Relaxed structures: RbNaCdTe2

In RbNaCdTe2, every Na atom was replaced by K or Ag. Each began in the structure of RbNaCdTe2, and the atoms and the lattice relaxed within its symmetry.

RbNaCdTe2 (I-4m2), relaxed in HSE06 (VASP):
{"group": "I-4m2", "cell": {"a": 4.771, "c": 15.59}, "sites": [["Cd", "2d", 0, 0.5, 0.75], ["Na", "2c", 0, 0.5, 0.25], ["Rb", "2a", 0, 0, 0], ["Te", "4e", 0, 0, 0.3623]]}

RbNaCdTe2 (I-4m2), relaxed in PBEsol (VASP):
{"group": "I-4m2", "cell": {"a": 4.703, "c": 15.195}, "sites": [["Cd", "2d", 0, 0.5, 0.75], ["Na", "2c", 0, 0.5, 0.25], ["Rb", "2a", 0, 0, 0], ["Te", "4e", 0, 0, 0.3664]]}

RbNaCdTe2 (I-4m2), relaxed in mBEEF (VASP):
{"group": "I-4m2", "cell": {"a": 4.773, "c": 15.665}, "sites": [["Cd", "2d", 0, 0.5, 0.75], ["Na", "2c", 0, 0.5, 0.25], ["Rb", "2a", 0, 0, 0], ["Te", "4e", 0, 0, 0.361]]}

RbNaCdTe2 (I-4m2), relaxed in r2SCAN+D4 (VASP):
{"group": "I-4m2", "cell": {"a": 4.733, "c": 15.458}, "sites": [["Cd", "2d", 0, 0.5, 0.75], ["Na", "2c", 0, 0.5, 0.25], ["Rb", "2a", 0, 0, 0], ["Te", "4e", 0, 0, 0.3641]]}

RbNaCdTe2 (I-4m2), relaxed in WC (SIESTA):
{"group": "I-4m2", "cell": {"a": 4.719, "c": 15.227}, "sites": [["Cd", "2d", 0, 0.5, 0.75], ["Na", "2c", 0, 0.5, 0.25], ["Rb", "2a", 0, 0, 0], ["Te", "4e", 0, 0, 0.3669]]}

RbKCdTe2 (I-4m2), unstable to distortion according to a learned potential, relaxed in PBEsol (VASP):
{"group": "I-4m2", "cell": {"a": 4.955, "c": 15.274}, "sites": [["Cd", "2d", 0, 0.5, 0.75], ["K", "2c", 0, 0.5, 0.25], ["Rb", "2a", 0, 0, 0], ["Te", "4e", 0, 0, 0.3719]]}

RbKCdTe2 (I-4m2), unstable to distortion according to a learned potential, relaxed in r2SCAN (VASP):
{"group": "I-4m2", "cell": {"a": 5.009, "c": 15.767}, "sites": [["Cd", "2d", 0, 0.5, 0.75], ["K", "2c", 0, 0.5, 0.25], ["Rb", "2a", 0, 0, 0], ["Te", "4e", 0, 0, 0.3687]]}

RbKCdTe2 (I-4m2), unstable to distortion according to a learned potential, relaxed in mBEEF (VASP):
{"group": "I-4m2", "cell": {"a": 5.054, "c": 15.937}, "sites": [["Cd", "2d", 0, 0.5, 0.75], ["K", "2c", 0, 0.5, 0.25], ["Rb", "2a", 0, 0, 0], ["Te", "4e", 0, 0, 0.3669]]}

RbKCdTe2 (I-4m2), unstable to distortion according to a learned potential, relaxed in r2SCAN+D4 (VASP):
{"group": "I-4m2", "cell": {"a": 4.983, "c": 15.669}, "sites": [["Cd", "2d", 0, 0.5, 0.75], ["K", "2c", 0, 0.5, 0.25], ["Rb", "2a", 0, 0, 0], ["Te", "4e", 0, 0, 0.3697]]}

RbKCdTe2 (I-4m2), unstable to distortion according to a learned potential, relaxed in WC (SIESTA):
{"group": "I-4m2", "cell": {"a": 4.969, "c": 15.318}, "sites": [["Cd", "2d", 0, 0.5, 0.75], ["K", "2c", 0, 0.5, 0.25], ["Rb", "2a", 0, 0, 0], ["Te", "4e", 0, 0, 0.3724]]}

RbAgCdTe2 (I-4m2), relaxed in PBEsol (VASP):
{"group": "I-4m2", "cell": {"a": 4.501, "c": 15.29}, "sites": [["Ag", "2c", 0, 0.5, 0.25], ["Cd", "2d", 0, 0.5, 0.75], ["Rb", "2a", 0, 0, 0], ["Te", "4e", 0, 0, 0.3669]]}

RbAgCdTe2 (I-4m2), relaxed in r2SCAN (VASP):
{"group": "I-4m2", "cell": {"a": 4.572, "c": 15.652}, "sites": [["Ag", "2c", 0, 0.5, 0.25], ["Cd", "2d", 0, 0.5, 0.75], ["Rb", "2a", 0, 0, 0], ["Te", "4e", 0, 0, 0.3647]]}

RbAgCdTe2 (I-4m2), relaxed in mBEEF (VASP):
{"group": "I-4m2", "cell": {"a": 4.598, "c": 15.765}, "sites": [["Ag", "2c", 0, 0.5, 0.25], ["Cd", "2d", 0, 0.5, 0.75], ["Rb", "2a", 0, 0, 0], ["Te", "4e", 0, 0, 0.3613]]}

RbAgCdTe2 (I-4m2), relaxed in r2SCAN+D4 (VASP):
{"group": "I-4m2", "cell": {"a": 4.543, "c": 15.543}, "sites": [["Ag", "2c", 0, 0.5, 0.25], ["Cd", "2d", 0, 0.5, 0.75], ["Rb", "2a", 0, 0, 0], ["Te", "4e", 0, 0, 0.3659]]}

RbAgCdTe2 (I-4m2), relaxed in WC (SIESTA):
{"group": "I-4m2", "cell": {"a": 4.521, "c": 15.264}, "sites": [["Ag", "2c", 0, 0.5, 0.25], ["Cd", "2d", 0, 0.5, 0.75], ["Rb", "2a", 0, 0, 0], ["Te", "4e", 0, 0, 0.3688]]}

RbAgCdTe2 (I-4m2), held on the lattice of RbNaCdTe2, relaxed in HSE06 (VASP):
{"group": "I-4m2", "cell": {"a": 4.771, "c": 15.587}, "sites": [["Ag", "2c", 0, 0.5, 0.25], ["Cd", "2d", 0, 0.5, 0.75], ["Rb", "2a", 0, 0, 0], ["Te", "4e", 0, 0, 0.3593]]}

RbAgCdTe2 (I-4m2), held on the lattice of RbNaCdTe2, relaxed in PBEsol (VASP):
{"group": "I-4m2", "cell": {"a": 4.703, "c": 15.195}, "sites": [["Ag", "2c", 0, 0.5, 0.25], ["Cd", "2d", 0, 0.5, 0.75], ["Rb", "2a", 0, 0, 0], ["Te", "4e", 0, 0, 0.362]]}

RbAgCdTe2 (I-4m2), held on the lattice of RbNaCdTe2, relaxed in r2SCAN (VASP):
{"group": "I-4m2", "cell": {"a": 4.752, "c": 15.553}, "sites": [["Ag", "2c", 0, 0.5, 0.25], ["Cd", "2d", 0, 0.5, 0.75], ["Rb", "2a", 0, 0, 0], ["Te", "4e", 0, 0, 0.3606]]}

RbAgCdTe2 (I-4m2), held on the lattice of RbNaCdTe2, relaxed in mBEEF (VASP):
{"group": "I-4m2", "cell": {"a": 4.773, "c": 15.664}, "sites": [["Ag", "2c", 0, 0.5, 0.25], ["Cd", "2d", 0, 0.5, 0.75], ["Rb", "2a", 0, 0, 0], ["Te", "4e", 0, 0, 0.3576]]}

RbAgCdTe2 (I-4m2), held on the lattice of RbNaCdTe2, relaxed in r2SCAN+D4 (VASP):
{"group": "I-4m2", "cell": {"a": 4.732, "c": 15.459}, "sites": [["Ag", "2c", 0, 0.5, 0.25], ["Cd", "2d", 0, 0.5, 0.75], ["Rb", "2a", 0, 0, 0], ["Te", "4e", 0, 0, 0.3616]]}

RbAgCdTe2 (I-4m2), held on the lattice of RbNaCdTe2, relaxed in WC (SIESTA):
{"group": "I-4m2", "cell": {"a": 4.719, "c": 15.22}, "sites": [["Ag", "2c", 0, 0.5, 0.25], ["Cd", "2d", 0, 0.5, 0.75], ["Rb", "2a", 0, 0, 0], ["Te", "4e", 0, 0, 0.3638]]}
